ZnSc2SiO6 (I4/m)

This crystal was built from MgIn2SiO6 (I4/m; itself made from LaAlO3 by substitution) by replacing Mg by Zn, then replacing In by Sc.

Method
We optimised the atoms and lattice with plane-wave LDA, keeping the symmetry. For comparison we relaxed it with the machine-learned potential MACE-MPA-0 and r2SCAN+D3(BJ).

Computing times, on virtual CPUs of a shared Intel Xeon (Granite Rapids) server
Method | k-points | One run
LDA | 6×6×6 | 29 s on 1 CPU
r2SCAN+D3(BJ) | 6×6×6 | 32 s on 1 CPU
MACE-MPA-0 | n/a | under 1 s on 1 CPU
One run is the wall time to compute the 10-atom cell from scratch, at fixed geometry with those k-points, plus any analysis of its bands, orbitals and charges, which differs between methods.

A machine-learned potential finds that this structure, once disturbed, distorts and gains at least 161 meV per atom.

Structure
The crystal is tetragonal (I4/m). Its primitive cell in POSCAR format:
ZnSc2SiO6
1.0
-2.5589 2.5589 3.5674
2.5589 -2.5589 3.5674
2.5589 2.5589 -3.5674
O Zn Si Sc
6 1 1 2
Direct
0.8135 0.354 0.1675
0.1865 0.646 0.8325
0.354 0.1865 0.5405
0.646 0.8135 0.4595
0.7376 0.7376 0
0.2624 0.2624 0
0 0 0
0.5 0.5 0
0.75 0.25 0.5
0.25 0.75 0.5

Properties
Band gap (eV): LDA gives 2.00, r2SCAN+D3(BJ) gives 2.47
Formation energy (eV/atom): LDA gives −2.971, MACE-MPA-0 gives −2.719, r2SCAN+D3(BJ) gives −2.903
Volume per atom (Å³): LDA gives 9.34, MACE-MPA-0 gives 10.01, r2SCAN+D3(BJ) gives 9.59
Harmonic-mean electron mass (m_e): LDA gives 1.332, r2SCAN+D3(BJ) gives 1.352

In LDA the gap is indirect; the valence edge is mainly O p; the conduction edge is mainly Sc d.

Stability
At 0 K, LDA finds it unstable, with imaginary vibration at the zone centre (down to 302i cm⁻¹).